Crystal record: SnAs2O7 (P63/m)

This crystal was built from SiP2O7 (P63) by replacing P by As, then replacing Si by Sn.

Method
VASP relaxed the cell in HSE06, with PBE PAW potentials (O, As, Sn_d), a 520 eV cutoff, Gaussian smearing of 0.02 eV, 25% exact exchange screened at 0.2 1/Å, and energies, forces and stresses corrected to twice the k-points along each axis by r2SCAN's change. A copy was also relaxed with r2SCAN (VASP).

Computing times, on virtual CPUs of a shared Intel Xeon server
Method | k-points | One run
HSE06 (VASP) | 3×3×1 | not given
r2SCAN (VASP) | 5×5×2 | not given
SCAN (GPAW) | 5×5×2 | 54 min on 8 CPUs
DD-r2SCANH (VASP) | 3×3×1 | not given
HSE06+BSE (VASP) | 6×6×2 | not given
One run is the wall time to compute the 20-atom cell from scratch, at fixed geometry with those k-points, plus any analysis of its bands, orbitals and charges, which differs between methods. One run of DD-r2SCANH (VASP) leaves out the run for its permittivity. Semilocal runs correct the energies, forces and stresses of HSE06 (VASP) for a coarse k-mesh, and a single run's time leaves them out. The time of a method with +BSE in its name includes its semilocal bands and screening, but not the run whose gap it borrows.

A machine-learned potential finds that this structure, once disturbed, distorts and gains at least 7 meV per atom. The HSE06 k-mesh is coarse, which can put its gap about 0.1 eV off.

Properties
Property | HSE06 | r2SCAN
Band gap (eV) | 4.61 | 3.40
Formation energy (eV/atom) | −1.377 | −1.463
Volume per atom (Å³) | 15.66 | 15.44
Harmonic-mean electron mass (m_e) | n/a | 0.445

In HSE06 the gap is direct; the valence edge is mainly O p; the conduction edge is mainly O s, O p and As s. The hybrid DD-r2SCANH in the program VASP disagrees on the band gap, giving 6.56 eV. Excitons were added by the Bethe-Salpeter equation (HSE06+BSE, in VASP), on PBEsol bands moved rigidly to the gap of HSE06. In tests, such excitons' binding energies lay up to 35% above those of published calculations. The ions are held still. In a polar crystal their screening weakens the real binding, at times severalfold if it is well under 1 eV. The equation's k-mesh and limited bands can put its refractive index 5% off, or 10% near the absorption edge. HSE06's gap is often 1 to 3 eV too narrow in a wide-gap crystal, and about 1 eV in a thin film, which puts the excitons too low by as much, and an index up to 15% too high. In HSE06+BSE, the lowest direct exciton's binding energy is 0.68 eV and the mean refractive index at 589 nm is 1.80. The binding energy counts from the smallest direct gap, and that exciton is dark or weak.

Stability
At 0 K, the machine-learned potential SevenNet-0+D3(BJ) finds it unstable, with imaginary vibration at the zone centre (down to 43i cm⁻¹).

Structure
The crystal is hexagonal (P63/m). Its primitive cell in extended XYZ format, in Å:
20
Lattice="5.2069 0 0 -2.6035 4.5093 0 0 0 13.3412" pbc="T T T"
O 0 3.006 3.197
O 2.603 1.503 9.867
O -0.642 1.525 1.055
O 3.565 0.207 7.726
O 1.604 3.191 1.055
O 3.245 2.984 7.726
O -0.961 4.303 1.055
O 1 1.319 7.726
O -0.642 1.525 5.338
O 3.565 0.207 12.008
O 1.604 3.191 5.338
O 3.245 2.984 12.008
O -0.961 4.303 5.338
O 1 1.319 12.008
Sn 0 0 13.202
Sn 0 0 6.532
As 0 3.006 1.488
As 2.603 1.503 8.158
As 0 3.006 4.905
As 2.603 1.503 11.576